Relaxed structures: HfVN2

Biaxial strain was applied to HfVN2 in the (001) plane. Positive strain is tensile. The atoms and the rest of the lattice relaxed, so that the only stress is the imposed one.

HfVN2 (Pmmm), -0.75% biaxial strain in the (001) plane, spin-polarized, relaxed in PBE (VASP):
{"group": "Pmmm", "cell": {"a": 3.076, "b": 3.111, "c": 4.39}, "sites": [["Hf", "1a", 0, 0, 0], ["N", "1c", 0, 0, 0.5], ["N", "1f", 0.5, 0.5, 0], ["V", "1h", 0.5, 0.5, 0.5]]}

HfVN2 (Pmmm), -1.5% biaxial strain in the (001) plane, spin-polarized, relaxed in PBE (VASP):
{"group": "Pmmm", "cell": {"a": 3.052, "b": 3.088, "c": 4.401}, "sites": [["Hf", "1a", 0, 0, 0], ["N", "1c", 0, 0, 0.5], ["N", "1f", 0.5, 0.5, 0], ["V", "1h", 0.5, 0.5, 0.5]]}

HfVN2 (Pmmm), -2.25% biaxial strain in the (001) plane, spin-polarized, relaxed in PBE (VASP):
{"group": "Pmmm", "cell": {"a": 3.029, "b": 3.064, "c": 4.413}, "sites": [["Hf", "1a", 0, 0, 0], ["N", "1c", 0, 0, 0.5], ["N", "1f", 0.5, 0.5, 0], ["V", "1h", 0.5, 0.5, 0.5]]}

HfVN2 (Pmmm), -2.25% biaxial strain in the (001) plane, other dimensions held, spin-polarized, relaxed in PBE (VASP):
{"group": "Pmmm", "cell": {"a": 3.029, "b": 3.064, "c": 4.378}, "sites": [["Hf", "1a", 0, 0, 0], ["N", "1c", 0, 0, 0.5], ["N", "1f", 0.5, 0.5, 0], ["V", "1h", 0.5, 0.5, 0.5]]}
